AgGaOS (P21/c)

AgGaOS was built from CuGaOS (P21/c) by replacing Cu by Ag.

Method
The geometry is from r2SCAN (VASP, 520 eV cutoff) under symmetry constraints. Single-point runs followed with the hybrid HSE06 (VASP). Values from PBEsol (VASP) follow a separate relaxation.

Computing times, on virtual CPUs of a shared Intel Xeon server
Method | k-points | One run
r2SCAN (VASP) | 3×5×4 | not given
PBEsol (VASP) | 3×5×4 | not given
MS2 (GPAW) | 3×5×4 | 11 min on 8 CPUs
M06-HF (VASP) | 2×3×2 | not given
HSE06 (VASP) | 2×3×2 | not given
One run is the wall time to compute the 16-atom cell from scratch, at fixed geometry with those k-points, plus any analysis of its bands, orbitals and charges, which differs between methods.

The formation energy's elemental references include the S8 molecule. Optical values are for the mean permittivity over polarisations, from direct transitions, broadened by 0.1 eV or more, and lack excitons, local fields and phonons. They have a k-mesh of their own (4×8×6), which can leave them a few per cent off. For HSE06 they come from the transitions of r2SCAN, all moved by the difference between the direct gaps, which can jump by a few tenths of an eV where that gap changes its k-point or its bands. The onset of absorption is not the band gap. In tests on known crystals, it was typically 23% too low in PBEsol and 8% too low in r2SCAN, but 9% too high with the hybrid HSE06.

Structure
The crystal is monoclinic (P21/c). Its primitive cell in POSCAR format:
AgGaOS
1.0
9.146 0 0.2555
0 5.275 0
-0.049 0 6.0431
O S Ag Ga
4 4 4 4
Direct
0.4599 0.6792 0.8723
0.5401 0.3208 0.1277
0.5401 0.1792 0.6277
0.4599 0.8208 0.3723
0.1784 0.0734 0.741
0.8216 0.9266 0.259
0.8216 0.5734 0.759
0.1784 0.4266 0.241
0.0793 0.7402 0.9818
0.9207 0.2598 0.0182
0.9207 0.2402 0.5182
0.0793 0.7598 0.4818
0.3971 0.5841 0.1655
0.6029 0.4159 0.8345
0.6029 0.0841 0.3345
0.3971 0.9159 0.6655

Properties
Band gap (eV): r2SCAN gives 1.04, HSE06 gives 1.76, PBEsol gives 0.68
Formation energy (eV/atom): r2SCAN gives −1.035, PBEsol gives −0.923
Volume per atom (Å³): r2SCAN gives 18.23, PBEsol gives 17.79
Onset of strong absorption (10 per μm), in eV: r2SCAN gives 3.22, HSE06 gives 3.73, PBEsol gives 2.78

In r2SCAN the gap is nearly direct; the valence edge is mainly S p and Ag d. M06-HF typically makes a semiconductor's gap 4.5 eV too wide. The hybrid M06-HF in the program VASP disagrees on the band gap, giving 7.26 eV. The machine-learned potential MACE-MPA-0+D3(BJ) has no result, as it relaxes the crystal to another structure.